Relaxed structures: LaSi2NbO8

Biaxial strain was applied to LaSi2NbO8 in the (100) plane. Positive strain is tensile. The atoms and the rest of the lattice relaxed, so that the only stress is the imposed one.

LaSi2NbO8 (I-4m2), +0.8% biaxial strain in the (100) plane, relaxed in PBEsol (VASP):
{"group": "Imm2", "cell": {"a": 6.847, "b": 6.929, "c": 6.034}, "sites": [["La", "2b", 0, 0.5, 0.2504], ["Nb", "2a", 0, 0, 0.0003], ["O", "4c", 0.1665, 0, 0.6943], ["O", "4c", 0.1981, 0.5, 0.5905], ["O", "4d", 0, 0.1661, 0.3054], ["O", "4d", 0, 0.3033, 0.9094], ["Si", "2a", 0, 0, 0.499], ["Si", "2b", 0, 0.5, 0.7512]]}

LaSi2NbO8 (I-4m2), +1.6% biaxial strain in the (100) plane, relaxed in PBEsol (VASP):
{"group": "Imm2", "cell": {"a": 6.818, "b": 6.984, "c": 6.082}, "sites": [["La", "2b", 0, 0.5, 0.2506], ["Nb", "2a", 0, 0, 0.0008], ["O", "4c", 0.1664, 0, 0.6939], ["O", "4c", 0.1983, 0.5, 0.59], ["O", "4d", 0, 0.1655, 0.3056], ["O", "4d", 0, 0.3046, 0.9097], ["Si", "2a", 0, 0, 0.4981], ["Si", "2b", 0, 0.5, 0.7522]]}

LaSi2NbO8 (I-4m2), +2.4% biaxial strain in the (100) plane, relaxed in PBEsol (VASP):
{"group": "Imm2", "cell": {"a": 6.791, "b": 7.039, "c": 6.13}, "sites": [["La", "2b", 0, 0.5, 0.2508], ["Nb", "2a", 0, 0, 0.0015], ["O", "4c", 0.1664, 0, 0.6933], ["O", "4c", 0.1985, 0.5, 0.5896], ["O", "4d", 0, 0.1648, 0.3058], ["O", "4d", 0, 0.306, 0.9099], ["Si", "2a", 0, 0, 0.4973], ["Si", "2b", 0, 0.5, 0.7532]]}

LaSi2NbO8 (I-4m2), +2.4% biaxial strain in the (100) plane, other dimensions held, relaxed in PBEsol (VASP):
{"group": "Imm2", "cell": {"a": 6.874, "b": 7.039, "c": 6.13}, "sites": [["La", "2b", 0, 0.5, 0.2502], ["Nb", "2a", 0, 0, 0.0013], ["O", "4c", 0.1656, 0, 0.6942], ["O", "4c", 0.1972, 0.5, 0.5893], ["O", "4d", 0, 0.1644, 0.3054], ["O", "4d", 0, 0.3062, 0.9101], ["Si", "2a", 0, 0, 0.4984], ["Si", "2b", 0, 0.5, 0.7519]]}
